Monoclinic ZrTi3Se12 from first principles

ZrTi3Se12 was built from ZrSe3 (P21/m) by replacing 75% of the Zr by Ti in an ordered pattern.

VASP relaxed the cell in HSE06+D3, with PBE PAW potentials (Ti_sv, Se, Zr_sv), a 450 eV cutoff, Gaussian smearing of 0.1 eV, 25% exact exchange screened at 0.2 1/Å, and energies, forces and stresses corrected to twice the k-points along each axis by r2SCAN's change. A copy was also relaxed with r2SCAN+D3(BJ) (VASP).

Computing times, on virtual CPUs of a shared Intel Xeon server
Method | k-points | One run
HSE06+D3 (VASP) | 2×2×2 | not given
r2SCAN+D3(BJ) (VASP) | 5×5×5 | not given
PBEsol+DMFT (w2dynamics) | 6×6×6 | 16 min on 16 CPUs
One run is the wall time to compute the 16-atom cell from scratch, at fixed geometry with those k-points, plus any analysis of its bands, orbitals and charges, which differs between methods. Semilocal runs correct the energies, forces and stresses of HSE06+D3 (VASP) for a coarse k-mesh, and a single run's time leaves them out. DMFT's k-points and times are for primitive cells, which can have fewer atoms, and one run covers its bands and all the iterations of its loop.

HSE06+D3 (VASP): In tests on layered crystals, this functional mostly had a layer's own lattice within 1%, but put the layers 2 to 3% too far apart. The HSE06+D3 k-mesh is coarse, which can put its gap about 0.1 eV off.

The crystal is monoclinic (Cm). Its primitive cell in fractional coordinates:
a, b, c = 6.403, 6.403, 10.104 Å; α, β, γ = 95.74°, 107.34°, 111.82°
Se 0.947 0.9859 0.1829
Se 0.4474 0.49 0.1874
Se 0.546 0.5013 0.8187
Se 0.0674 0.0227 0.8187
Se 0.6586 0.2703 0.1789
Se 0.1635 0.7693 0.1828
Se 0.8527 0.2434 0.8254
Se 0.332 0.7227 0.8254
Se 0.7813 0.5142 0.5455
Se 0.2744 0.0209 0.5453
Se 0.7247 0.9883 0.4465
Se 0.2082 0.4718 0.4465
Ti 0.093 0.3091 0.6521
Ti 0.4053 0.1904 0.3457
Ti 0.9053 0.6903 0.3457
Zr 0.5932 0.8094 0.6525

Its HSE06+D3 energy of mixing from ZrSe3 and TiSe3 in the P21/m structure is +9 meV/atom.

Property | Method and value
Band gap (eV) | HSE06+D3 gives 0.78, r2SCAN+D3(BJ) gives 0.30
Formation energy (eV/atom) | r2SCAN+D3(BJ) gives −1.030
Volume per atom (Å³) | HSE06+D3 gives 22.28, r2SCAN+D3(BJ) gives 22.17

In HSE06+D3 the valence edge is mainly Se p and Ti d; the conduction edge is mainly Se p. Rev-vdW-DF2 in the program Quantum ESPRESSO disagrees on the band gap, giving 0.00 eV. Dynamical mean-field theory (PBEsol+DMFT in w2dynamics; U = 3.7 eV and J = 0.57 eV on Ti d; a static U of 3 eV on Se p) describes the paramagnet at 600 K. Such results depend on U and J, and a gap is typically 0.6 eV off. The paramagnet is an insulator, whose states are 23% Ti d just below the gap and 67% just above. It has a gap of about 0.2 eV and no large unscreened d moment.